Ge2Sb2S2Te3 (R3m)

Ge2Sb2S2Te3 was modelled from Ge2Bi2S2Te3 (R3m; itself made from Ge2Bi2Te5 by substitution) by replacing Bi by Sb.

We optimised the atoms and lattice with plane-wave r2SCAN+rVV10 in our DFT code, keeping the symmetry. We then ran the hybrid HSE06 (our DFT code) on the result. For comparison we relaxed it with rVV10 (our DFT code).

Computing times, on virtual CPUs of a shared AMD EPYC server
Method | k-points | One run
r2SCAN+rVV10 (our DFT code) | 7×7×7 | 2.5 min on 1 CPU
rVV10 (our DFT code) | 7×7×7 | 86 s on 1 CPU
OFR2 (VASP) | 7×7×7 | not given
HSE06 (our DFT code) | 4×4×4 | 74 s on 2 CPUs
HISS+SOC (our DFT code) | 4×4×4 | 5.3 min on 8 CPUs
One run is the wall time to compute the 9-atom cell from scratch, at fixed geometry with those k-points, plus any analysis of its bands, orbitals and charges, which differs between methods.

Spin-orbit coupling is left out of the properties listed below, though the crystal holds Sb and Te. The formation energy's elemental references include the S8 molecule.

data_Ge2Sb2S2Te3
_symmetry_space_group_name_H-M 'R3m'
_symmetry_Int_Tables_number 160
_cell_length_a 4.058
_cell_length_b 4.058
_cell_length_c 51.592
_cell_angle_alpha 90
_cell_angle_beta 90
_cell_angle_gamma 120
loop_
_atom_site_label
_atom_site_fract_x
_atom_site_fract_y
_atom_site_fract_z
S1 0 0 0.9921
S2 0 0 0.6029
Ge1 0 0 0.9169
Ge2 0 0 0.5103
Te1 0 0 0.391
Te2 0 0 0.2056
Te3 0 0 0.8
Sb1 0 0 0.0977
Sb2 0 0 0.6835

Property | r2SCAN+rVV10 | HSE06 | rVV10
Band gap (eV) | 0.53 | 0.64 | 0.43
Formation energy (eV/atom) | −0.107 | n/a | −0.153
Volume per atom (Å³) | 27.25 | n/a | 29.00
Bulk modulus (GPa) | n/a | n/a | 34
Harmonic-mean electron mass (m_e) | 0.254 | n/a | 0.235

In r2SCAN+rVV10 the gap is indirect. mBJ in the program VASP has no result, as it failed a test of convergence.

At 0 K, r2SCAN+rVV10 finds no imaginary vibration at the zone centre.